Relaxed structures: SiGe3N4O2

Biaxial strain was applied to SiGe3N4O2 in the (001) plane. Positive strain is tensile. Indices refer to the conventional cell of the ordered crystal (P1). The atoms and the rest of the lattice relaxed, so that the only stress is the imposed one.

SiGe3N4O2 (P1), relaxed in HSE06 (VASP):
10
Lattice="0.0113 -5.0558 -0.0005 5.4243 0.0006 -0.0032 2.4301 -0.0309 4.86" pbc="T T T"
Si 1.839 -1.162 0.104
N 2.039 -4.531 0.378
O 4.694 -3.989 1.17
Ge 0.944 -3.683 1.566
N 1.394 -1.917 1.598
N 6.636 -4.436 3.2
Ge 6.945 -1.161 3.251
O 3.114 -1.542 3.879
N 5.738 -1.919 4.404
Ge 5.992 -3.693 4.733

SiGe3N4O2 (P1), +1.5% biaxial strain in the (001) plane, relaxed in HSE06 (VASP):
10
Lattice="0.0107 -5.1287 -0.0006 5.5058 0.0014 -0.0153 2.456 -0.031 4.8124" pbc="T T T"
Si 1.873 -1.18 0.101
N 2.095 -4.614 0.387
O 4.79 -4.004 1.124
Ge 0.968 -3.737 1.538
N 1.437 -1.967 1.586
N 6.697 -4.522 3.154
Ge 7.027 -1.178 3.218
O 3.13 -1.519 3.861
N 5.79 -1.963 4.336
Ge 6.061 -3.746 4.677

SiGe3N4O2 (P1), +1.5% biaxial strain in the (001) plane, relaxed in PBEsol (VASP):
10
Lattice="0.0105 -5.1313 -0.0002 5.5132 0.0016 -0.0131 2.4612 -0.0313 4.8166" pbc="T T T"
Si 1.873 -1.175 0.09
N 2.079 -4.604 0.37
O 4.767 -4.051 1.177
Ge 0.955 -3.734 1.54
N 1.41 -1.953 1.577
N 6.741 -4.507 3.168
Ge 7.047 -1.173 3.221
O 3.163 -1.555 3.818
N 5.819 -1.95 4.361
Ge 6.076 -3.743 4.694

SiGe3N4O2 (P1), +1.5% biaxial strain in the (001) plane, relaxed in r2SCAN (VASP):
10
Lattice="0.0134 -5.1314 0.0009 5.5041 -0.0015 -0.0145 2.456 -0.0336 4.8106" pbc="T T T"
Si 1.87 -1.179 0.093
N 2.079 -4.612 0.367
O 4.767 -4.039 1.165
Ge 0.962 -3.737 1.538
N 1.414 -1.956 1.576
N 6.732 -4.514 3.163
Ge 7.033 -1.18 3.218
O 3.151 -1.549 3.827
N 5.803 -1.957 4.354
Ge 6.064 -3.75 4.684

SiGe3N4O2 (P1), +3% biaxial strain in the (001) plane, relaxed in HSE06 (VASP):
10
Lattice="0.0109 -5.2045 0 5.5872 0.0014 -0.0268 2.4826 -0.032 4.7596" pbc="T T T"
Si 1.907 -1.2 0.096
N 2.147 -4.699 0.394
O 4.885 -4.019 1.083
Ge 0.991 -3.795 1.51
N 1.478 -2.018 1.571
N 6.761 -4.613 3.107
Ge 7.111 -1.199 3.183
O 3.151 -1.498 3.832
N 5.847 -2.008 4.269
Ge 6.132 -3.804 4.619

SiGe3N4O2 (P1), +3% biaxial strain in the (001) plane, relaxed in PBEsol (VASP):
10
Lattice="0.0107 -5.2071 0.0004 5.5947 0.0017 -0.024 2.4884 -0.0322 4.7686" pbc="T T T"
Si 1.907 -1.195 0.087
N 2.134 -4.689 0.379
O 4.862 -4.068 1.136
Ge 0.98 -3.792 1.513
N 1.455 -2.006 1.565
N 6.804 -4.597 3.124
Ge 7.131 -1.193 3.189
O 3.181 -1.532 3.797
N 5.874 -1.996 4.295
Ge 6.147 -3.801 4.64

SiGe3N4O2 (P1), +3% biaxial strain in the (001) plane, relaxed in r2SCAN (VASP):
10
Lattice="0.0136 -5.2073 0.0016 5.5855 -0.0015 -0.0251 2.4834 -0.0348 4.7631" pbc="T T T"
Si 1.904 -1.199 0.089
N 2.133 -4.697 0.377
O 4.862 -4.056 1.125
Ge 0.986 -3.795 1.512
N 1.457 -2.008 1.564
N 6.796 -4.605 3.119
Ge 7.117 -1.199 3.185
O 3.17 -1.528 3.806
N 5.859 -2.002 4.289
Ge 6.136 -3.807 4.631

SiGe3N4O2 (P1), +4.5% biaxial strain in the (001) plane, relaxed in HSE06 (VASP):
10
Lattice="0.011 -5.2803 0.0003 5.6686 0.0015 -0.0391 2.5089 -0.0327 4.7034" pbc="T T T"
Si 1.94 -1.221 0.09
N 2.197 -4.782 0.397
O 4.977 -4.034 1.042
Ge 1.013 -3.855 1.481
N 1.515 -2.069 1.555
N 6.826 -4.704 3.057
Ge 7.197 -1.22 3.145
O 3.175 -1.476 3.797
N 5.907 -2.05 4.203
Ge 6.203 -3.863 4.558

SiGe3N4O2 (P1), +4.5% biaxial strain in the (001) plane, relaxed in PBEsol (VASP):
10
Lattice="0.0109 -5.283 0.0015 5.6762 0.0017 -0.036 2.515 -0.0336 4.7147" pbc="T T T"
Si 1.941 -1.216 0.081
N 2.185 -4.774 0.384
O 4.953 -4.08 1.1
Ge 1.003 -3.851 1.485
N 1.496 -2.058 1.549
N 6.869 -4.689 3.076
Ge 7.216 -1.215 3.152
O 3.203 -1.51 3.766
N 5.932 -2.04 4.228
Ge 6.218 -3.859 4.581

SiGe3N4O2 (P1), +4.5% biaxial strain in the (001) plane, relaxed in r2SCAN (VASP):
10
Lattice="0.0138 -5.2831 0.0024 5.6668 -0.0015 -0.0392 2.5081 -0.0359 4.7094" pbc="T T T"
Si 1.937 -1.22 0.084
N 2.184 -4.782 0.381
O 4.955 -4.071 1.084
Ge 1.009 -3.854 1.484
N 1.497 -2.06 1.549
N 6.858 -4.696 3.069
Ge 7.2 -1.221 3.148
O 3.191 -1.506 3.775
N 5.915 -2.046 4.221
Ge 6.205 -3.866 4.571

SiGe3N4O2 (P1), +4.5% biaxial strain in the (001) plane, other dimensions held, relaxed in HSE06 (VASP):
10
Lattice="0.011 -5.2803 0.0039 5.6685 0.0015 -0.0072 2.5364 -0.036 4.8593" pbc="T T T"
Si 1.93 -1.222 0.129
N 2.219 -4.786 0.45
O 5.016 -4.037 1.02
Ge 1.028 -3.859 1.541
N 1.544 -2.066 1.63
N 6.809 -4.708 3.168
Ge 7.213 -1.226 3.278
O 3.167 -1.459 4.004
N 5.917 -2.058 4.352
Ge 6.242 -3.87 4.71

SiGe3N4O2 (P1), +4.5% biaxial strain in the (001) plane, other dimensions held, relaxed in PBEsol (VASP):
10
Lattice="0.0109 -5.283 0.003 5.6762 0.0017 -0.0052 2.5415 -0.035 4.8599" pbc="T T T"
Si 1.932 -1.217 0.119
N 2.209 -4.779 0.435
O 4.993 -4.074 1.075
Ge 1.022 -3.855 1.539
N 1.535 -2.057 1.62
N 6.847 -4.695 3.177
Ge 7.229 -1.22 3.275
O 3.188 -1.491 3.972
N 5.937 -2.048 4.357
Ge 6.255 -3.864 4.72

SiGe3N4O2 (P1), +4.5% biaxial strain in the (001) plane, other dimensions held, relaxed in r2SCAN (VASP):
10
Lattice="0.0138 -5.2831 -0.0005 5.6668 -0.0015 -0.0014 2.5406 -0.0333 4.8558" pbc="T T T"
Si 1.928 -1.221 0.122
N 2.207 -4.786 0.43
O 4.994 -4.062 1.062
Ge 1.027 -3.856 1.536
N 1.536 -2.058 1.62
N 6.843 -4.699 3.174
Ge 7.22 -1.224 3.277
O 3.184 -1.484 3.98
N 5.926 -2.051 4.356
Ge 6.248 -3.867 4.713
